CdHgZn2Te2Se2 (P1)

This crystal was derived from MgHgZn2Te4 (I-4; itself made from HgTe by substitution) by replacing 50% of the Te by Se in an ordered pattern, then replacing Mg by Cd.

Method
Structure relaxed by HSE06 in our DFT code. Relaxed separately: r2SCAN (our DFT code) and the machine-learned potential MACE-MPA-0.

Computing times, on virtual CPUs of a shared Intel Xeon server
Method | k-points | One run
HSE06 (our DFT code) | 3×3×4 | 2.8 min on 2 CPUs
r2SCAN (our DFT code) | 5×5×6 | 2.9 min on 2 CPUs
GLLB-SC (GPAW) | 5×5×6 | not given
DD-RSH-CAM (our DFT code) | 3×3×4 | 2.2 min on 2 CPUs
MACE-MPA-0 | n/a | under 1 s on 1 CPU
One run is the wall time to compute the 8-atom cell from scratch, at fixed geometry with those k-points, plus any analysis of its bands, orbitals and charges, which differs between methods. One run of DD-RSH-CAM (our DFT code) leaves out the run for its permittivity. Semilocal runs correct the energies, forces and stresses of HSE06 (our DFT code) for a coarse k-mesh, and a single run's time leaves them out.

Spin-orbit coupling is left out of the properties listed below, though the crystal holds Hg and Te.

Structure
The crystal is triclinic (P1). Its primitive cell in JSON:
{"lattice_angstrom": [[-3.1002, 3.1001, 6.1159], [3.0527, -3.0571, 6.0698], [3.1007, 3.0575, -6.094]], "species": ["Cd", "Zn", "Zn", "Se", "Se", "Te", "Te", "Hg"], "fractional": [[0.2269, 0.7555, 0.4821], [0.9979, 0.9761, 0.9741], [0.7746, 0.2546, 0.5294], [0.1022, 0.6259, 0.9781], [0.875, 0.9, 0.5256], [0.6514, 0.123, 0.0263], [0.3746, 0.3515, 0.4735], [0.4974, 0.5134, 0.0109]]}

Properties
Band gap (eV): HSE06 gives 1.24, r2SCAN gives 0.81
Formation energy (eV/atom): HSE06 gives −0.604, r2SCAN gives −0.561, MACE-MPA-0 gives −0.480
Volume per atom (Å³): HSE06 gives 28.86, r2SCAN gives 28.60, MACE-MPA-0 gives 29.82
Bulk modulus (GPa): MACE-MPA-0 gives 42

In HSE06 the gap is direct. Local-orbital PBEsol in the program GPAW disagrees on the band gap, giving 0.29 eV. PBEsol in our DFT code disagrees on the band gap, giving 0.34 eV.

Stability
At 0 K, MACE-MPA-0 finds no imaginary vibration in a supercell of 64 atoms.